MnSTe (F-43m)

This crystal was built from ReSTe (F-43m) by replacing Re by Pt, then replacing Pt by Hf, then replacing Hf by Mn.

The geometry is from r2SCAN (our DFT code, 500 eV cutoff) under symmetry constraints. Values from the hybrid HSE06 (our DFT code), PBEsol (our DFT code) and the machine-learned potential PET-OMat-S follow a separate relaxation.

Computing times, on virtual CPUs of a shared AMD EPYC server
Method | k-points | One run
r2SCAN (our DFT code) | 5×5×5 | 50 s on 1 CPU
r2SCAN (VASP) | 5×5×5 | not given
PBEsol (our DFT code) | 5×5×5 | 32 s on 1 CPU
LAK (VASP) | 5×5×5 | not given
mTASK (VASP) | 5×5×5 | not given
PBEsol0 (our DFT code) | 3×3×3 | 1.7 min on 1 CPU
HSE06 (our DFT code) | 5×5×5 | 56 s on 6 CPUs
PET-OMat-S | n/a | under 1 s on 1 CPU
One run is the wall time to compute the 12-atom cell from scratch, at fixed geometry with those k-points, plus any analysis of its bands, orbitals and charges, which differs between methods. Semilocal runs correct the energies, forces and stresses of PBEsol0 (our DFT code) for a coarse k-mesh, and a single run's time leaves them out.

The properties listed below are for a state with no moment on Mn. Spin-orbit coupling is left out of the properties listed below, though the crystal holds Te. The formation energy's elemental references include antiferromagnetic fcc Mn and the S8 molecule.

data_MnSTe
_symmetry_space_group_name_H-M 'F-43m'
_symmetry_Int_Tables_number 216
_cell_length_a 9.752
_cell_length_b 9.752
_cell_length_c 9.752
_cell_angle_alpha 90
_cell_angle_beta 90
_cell_angle_gamma 90
loop_
_atom_site_label
_atom_site_fract_x
_atom_site_fract_y
_atom_site_fract_z
S1 0.1238 0.1238 0.8762
Te1 0.1304 0.1304 0.3696
Mn1 0.0959 0.0959 0.0959

At 0 K, PBEsol finds no imaginary vibration at the zone centre.

Band gap (eV): r2SCAN gives 0.00, HSE06 gives 0.36, PBEsol gives 0.00
Formation energy (eV/atom): r2SCAN gives −0.378, HSE06 gives 0.145, PBEsol gives −0.571, PET-OMat-S gives −0.490
Volume per atom (Å³): r2SCAN gives 19.32, HSE06 gives 18.62, PBEsol gives 18.41, PET-OMat-S gives 19.36
Bulk modulus (GPa): r2SCAN gives 67, HSE06 gives 74, PBEsol gives 72, PET-OMat-S gives 53
Harmonic-mean electron mass (m_e): HSE06 gives 0.413
Harmonic-mean hole mass (m_e): HSE06 gives 0.53

It has no band gap in r2SCAN.